Orthorhombic Mo2CoNi from first principles

The starting structure is a calculated one from the Alexandria database (agm003176370).

The geometry is from r2SCAN (our DFT code, 500 eV cutoff) under symmetry constraints. Single-point runs followed with the hybrid HSE06 (our DFT code). Values from PBEsol (our DFT code) follow a separate relaxation.

Computing times, on virtual CPUs of a shared AMD EPYC server
Method | k-points | One run
r2SCAN (our DFT code) | 16×10×9 | 84 s on 1 CPU
r2SCAN (VASP) | 16×10×9 | not given
PBEsol (our DFT code) | 16×10×9 | 51 s on 1 CPU
TM (VASP) | 16×10×9 | not given
r2SCAN+rVV10 (our DFT code) | 16×10×9 | 54 s on 1 CPU
HSE06 (our DFT code) | 15×10×9 | 58 s on 8 CPUs
RPA@r2SCAN (VASP) | n/a | not given
One run is the wall time to compute the 4-atom cell from scratch, at fixed geometry with those k-points, plus any analysis of its bands, orbitals and charges, which differs between methods. The RPA's time for a cell covers about twenty starts of its program, on the primitive cell and several k-meshes, which count as one run.

The properties listed below are for a state with no moment on Co or Ni. HSE06 tends to make a metal's bands too wide and its moments too large, so a GGA is often nearer to measurement. The density of states is a broadened average over interpolated bands, and can be 20% or more from the value at the Fermi level itself.

data_Mo2CoNi
_symmetry_space_group_name_H-M 'Pmm2'
_symmetry_Int_Tables_number 25
_cell_length_a 2.616
_cell_length_b 4.23
_cell_length_c 4.608
_cell_angle_alpha 90
_cell_angle_beta 90
_cell_angle_gamma 90
loop_
_atom_site_label
_atom_site_fract_x
_atom_site_fract_y
_atom_site_fract_z
Co1 0.5 0 0.5186
Ni1 0.5 0.5 0.8418
Mo1 0 0 0.9983
Mo2 0 0.5 0.3578

At 0 K, PBEsol finds no imaginary vibration at the zone centre. In r2SCAN it is unstable against its elements. The RPA's numerical error is about 5 meV per atom in a crystal with a clear gap and 15 in one without, or at times three times that, so it doesn't resolve smaller differences. Its formation energies count from magnetic elements whose own energies can be 0.1 to 0.2 eV per atom off. In RPA@r2SCAN (VASP), at the r2SCAN geometry, this crystal's formation energy from the elements is 0.045 eV/atom.

Property | Method and value
Formation energy (eV/atom) | r2SCAN gives 0.089, PBEsol gives −0.032
Volume per atom (Å³) | r2SCAN gives 12.75, PBEsol gives 12.58
Bulk modulus (GPa) | PBEsol gives 275
Density of states within 0.4 eV of E_F (states/eV per atom) | r2SCAN gives 0.82, HSE06 gives 0.58, PBEsol gives 0.87
Shear modulus (GPa) | PBEsol gives 100
Debye temperature from elasticity (K) | PBEsol gives 450

It has no band gap in r2SCAN, and the states at the Fermi level are mainly Mo d, Co d and Ni d. It has none in HSE06 either. The machine-learned potential PET-OMat-S disagrees on the shear modulus, giving 47 GPa. The force field EAM has no result, as it relaxes the crystal to another structure.